Tetragonal HfZrMoPt from first principles

HfZrMoPt was derived from HfZrMoRh (P4mm) by replacing Rh by Pt.

Method
Our DFT code relaxed the cell in r2SCAN, with our DFT code's soft PAW datasets, plane waves to 500 eV, Gaussian smearing of 0.1 eV. A copy was also relaxed with the hybrid HSE06 (our DFT code).

Computing times, on virtual CPUs of a shared AMD EPYC server
Method | k-points | One run
r2SCAN (our DFT code) | 12×12×6 | 79 s on 1 CPU
TPSS (VASP) | 12×12×6 | not given
HSE06 (our DFT code) | 10×10×5 | 66 s on 4 CPUs
One run is the wall time to compute the 4-atom cell from scratch, at fixed geometry with those k-points, plus any analysis of its bands, orbitals and charges, which differs between methods.

The plasma energy is the unscreened one, from the bands' slopes on the Fermi surface, which was sampled on a fine grid of its own, and not on the k-mesh. It is not the plasmon's energy, which is shifted by transitions between bands. Among metals that have been measured, Drude fits to optical data mostly come within 10% of such values for simple and noble metals. They are up to about 40% lower for transition metals and their compounds, and lower still for strongly correlated ones. The mean over directions is a root mean square. Spin-orbit coupling can matter with Hf and Pt: in tests on metals with 5d elements, it lowered the plasma energy by 5% typically and 17% at most. The resistivity is only the part that phonons cause in a perfect, ordered crystal, by the Boltzmann equation with harmonic phonons and no thermal expansion. In tests, half of 74 compounds measured 1.1 to 2 times r2SCAN's value, or 1.2 to 2.1 times PBEsol's, in part from their defects. A quarter measured more, carbides often several times as much, and a few about a third less than was computed. Spin-orbit coupling is left out, and can matter with Hf or Pt: in tests with Ta, W, Re, Ir and Pt, leaving it out put the resistivity 4 to 36% low. The mean over directions is the inverse of the mean conductivity, and is near a polycrystal's value. HSE06 tends to make a metal's bands too wide and its moments too large, so a GGA is often nearer to measurement.

Structure
The crystal is tetragonal (P4mm). Its primitive cell in JSON:
{"lattice_angstrom": [[3.3504, 0.0, 0.0], [0.0, 3.3504, 0.0], [0.0, 0.0, 6.4998]], "species": ["Zr", "Mo", "Pt", "Hf"], "fractional": [[0.0, 0.0, 0.4935], [0.5, 0.5, 0.2483], [0.5, 0.5, 0.7533], [0.0, 0.0, 0.0046]]}

Properties
Formation energy (eV/atom): r2SCAN gives −0.649, HSE06 gives −0.664
Volume per atom (Å³): r2SCAN gives 18.24, HSE06 gives 18.22
Resistivity from phonons at 300 K (mean over directions), in μΩ cm: r2SCAN gives 19.0
Drude plasma energy (mean over directions), in eV: r2SCAN gives 4.75

It has no band gap in r2SCAN. It has none in HSE06 either.

Stability
At 0 K, r2SCAN finds no imaginary vibration in a supercell of 128 atoms, though the machine-learned potential SevenNet-0 finds a vibration that is very soft or unstable.